Relaxed structures: InAl2B2Sb4As

In InAl2B2Sb4As, every As atom was replaced by P or Bi. Each began in the structure of InAl2B2Sb4As, and the atoms and the lattice relaxed within its symmetry.

InAl2B2Sb4As (Imm2), relaxed in r2SCAN (VASP):
{"group": "Imm2", "cell": {"a": 4.061, "b": 20.742, "c": 5.769}, "sites": [["Al", "4d", 0, 0.394, 0.0088], ["As", "2b", 0, 0.5, 0.1901], ["B", "4d", 0, 0.21, 0.0163], ["In", "2a", 0, 0, 0.9727], ["Sb", "4d", 0, 0.1156, 0.2257], ["Sb", "4d", 0, 0.291, 0.2928]]}

InAl2B2Sb4As (Imm2), relaxed in PBEsol (VASP):
{"group": "Imm2", "cell": {"a": 4.034, "b": 20.677, "c": 5.745}, "sites": [["Al", "4d", 0, 0.3932, 0.0099], ["As", "2b", 0, 0.5, 0.189], ["B", "4d", 0, 0.2105, 0.0155], ["In", "2a", 0, 0, 0.9735], ["Sb", "4d", 0, 0.1161, 0.2235], ["Sb", "4d", 0, 0.2903, 0.2949]]}

InAl2B2Sb4P (Imm2), relaxed in PBEsol (VASP):
{"group": "Imm2", "cell": {"a": 4.01, "b": 20.463, "c": 5.716}, "sites": [["Al", "4d", 0, 0.3966, 0.9869], ["B", "4d", 0, 0.2102, 0.983], ["In", "2a", 0, 0, 0.0396], ["P", "2b", 0, 0.5, 0.8088], ["Sb", "4d", 0, 0.1147, 0.7759], ["Sb", "4d", 0, 0.2913, 0.7051]]}

InAl2B2BiSb4 (Imm2), relaxed in PBEsol (VASP):
{"group": "Imm2", "cell": {"a": 3.993, "b": 21.826, "c": 5.768}, "sites": [["Al", "4d", 0, 0.3828, 0.9928], ["B", "4d", 0, 0.2119, 0.9884], ["Bi", "2b", 0, 0.5, 0.8325], ["In", "2a", 0, 0, 0.9706], ["Sb", "4d", 0, 0.1213, 0.7856], ["Sb", "4d", 0, 0.2866, 0.7066]]}

InAl2B2Sb4P (Imm2), held on the lattice of InAl2B2Sb4As, relaxed in r2SCAN (VASP):
{"group": "Imm2", "cell": {"a": 4.063, "b": 20.74, "c": 5.766}, "sites": [["Al", "4d", 0, 0.3974, 0.0116], ["B", "4d", 0, 0.2096, 0.0186], ["In", "2a", 0, 0, 0.9601], ["P", "2b", 0, 0.5, 0.1921], ["Sb", "4d", 0, 0.1142, 0.2262], ["Sb", "4d", 0, 0.2919, 0.2926]]}

InAl2B2Sb4P (Imm2), held on the lattice of InAl2B2Sb4As, relaxed in PBEsol (VASP):
{"group": "Imm2", "cell": {"a": 4.037, "b": 20.676, "c": 5.742}, "sites": [["Al", "4d", 0, 0.3968, 0.9872], ["B", "4d", 0, 0.21, 0.9821], ["In", "2a", 0, 0, 0.0397], ["P", "2b", 0, 0.5, 0.8087], ["Sb", "4d", 0, 0.1147, 0.7759], ["Sb", "4d", 0, 0.2913, 0.7056]]}
